Relaxed structures: HfWO4

Films of HfWO4 were cut with (010) or (100) faces. Each has the bulk's composition, and bare surfaces. Indices refer to the conventional cell of the ordered crystal (Cmmm). On the tetragonal axes of the simpler crystal in which Hf and W aren't told apart, (010) is of the type {110} and (100) is of the type {110}. The in-plane lattice was held at the bulk's, and all atoms relaxed.

HfWO4 (Cmmm), relaxed in RPBE (SIESTA):
{"group": "Cmmm", "cell": {"a": 6.852, "b": 7.022, "c": 3.101}, "sites": [["Hf", "2c", 0, 0.5, 0.5], ["O", "4g", 0.2034, 0.5, 0], ["O", "4j", 0, 0.1972, 0.5], ["W", "2a", 0, 0, 0]]}

The (010) surface of HfWO4 (Cmmm), 10.5 Å film, relaxed in RPBE (SIESTA):
18
Lattice="3.1012 0 0 0 6.8523 0 0 0 22.7863" pbc="T T F"
O 1.551 3.426 6.628
O 0 1.33 7.697
W 0 3.426 7.745
O 0 5.523 7.697
Hf 1.551 0 8.014
O 1.551 3.426 9.208
O 1.551 0 9.968
W 0 0 11.393
O 0 2.039 11.393
Hf 1.551 3.426 11.393
O 0 4.814 11.393
O 1.551 0 12.818
O 1.551 3.426 13.579
Hf 1.551 0 14.772
W 0 3.426 15.041
O 0 1.33 15.089
O 0 5.523 15.089
O 1.551 3.426 16.159

The (100) surface of HfWO4 (Cmmm), 10.2 Å film, relaxed in PBE (VASP):
18
Lattice="6.9969 0 0 0 3.0619 0 0 0 22.601" pbc="T T F"
O 0 0 6.522
O 2.206 1.531 7.559
O 4.791 1.531 7.559
Hf 0 1.531 7.695
W 3.498 0 7.965
O 0 0 9.333
O 3.498 0 9.854
W 0 0 11.301
O 1.414 1.531 11.301
Hf 3.498 1.531 11.301
O 5.583 1.531 11.301
O 3.498 0 12.747
O 0 0 13.268
W 3.498 0 14.636
Hf 0 1.531 14.906
O 2.206 1.531 15.042
O 4.791 1.531 15.042
O 0 0 16.079

The (100) surface of HfWO4 (Cmmm), 10.2 Å film, relaxed in RPBE (SIESTA):
18
Lattice="7.0222 0 0 0 3.1012 0 0 0 22.601" pbc="T T F"
O 0 0 6.51
O 2.225 1.551 7.546
O 4.797 1.551 7.546
Hf 0 1.551 7.679
W 3.511 0 7.95
O 0 0 9.329
O 3.511 0 9.846
W 0 0 11.301
O 1.411 1.551 11.301
Hf 3.511 1.551 11.301
O 5.611 1.551 11.301
O 3.511 0 12.755
O 0 0 13.272
W 3.511 0 14.651
Hf 0 1.551 14.922
O 2.225 1.551 15.055
O 4.797 1.551 15.055
O 0 0 16.091
